Monoclinic KInH2Se2 from first principles

KInH2Se2 was built from NaAgH2O2 (Pm; itself made from NaOH by substitution) by replacing Na by K, then replacing Ag by In, then replacing O by Se.

We optimised the atoms and lattice with plane-wave PBEsol in VASP, keeping the symmetry. We then ran mBJ (VASP) on the result.

Computing times, on virtual CPUs of a shared server
Method | k-points | One run
PBEsol (VASP) | 9×4×4 | 2.4 min on 1 CPU
mBJ (VASP) | 9×4×4 | 3.9 min on 1 CPU
One run is the wall time to compute the 6-atom cell from scratch, at fixed geometry with those k-points, plus any analysis of its bands, orbitals and charges, which differs between methods.

An atom moved by 1.1 Å as the cell relaxed, so its bonds may not be those that it was built with. The cell's proportions changed by 36% as it relaxed. A machine-learned potential finds that this structure, once disturbed, distorts and gains at least 18 meV per atom.

The crystal is monoclinic (Pm). Its primitive cell in extended XYZ format, in Å:
6
Lattice="3.3327 0 2.036 0 5.4333 0 1.762 0 8.418" pbc="T T T"
H 1.582 0 1.907
H 3.363 2.717 8.535
Se 1.511 2.717 6.726
Se 3.418 0 3.823
K 3.413 0 7.227
In 1.997 2.717 3.144

Property | Method and value
Band gap (eV) | PBEsol gives 0.00, mBJ gives 0.36
Formation energy (eV/atom) | PBEsol gives −0.355
Volume per atom (Å³) | PBEsol gives 22.16

It has no band gap in PBEsol. The machine-learned potential SevenNet-l3i5 has no result, as it relaxes the crystal to another structure.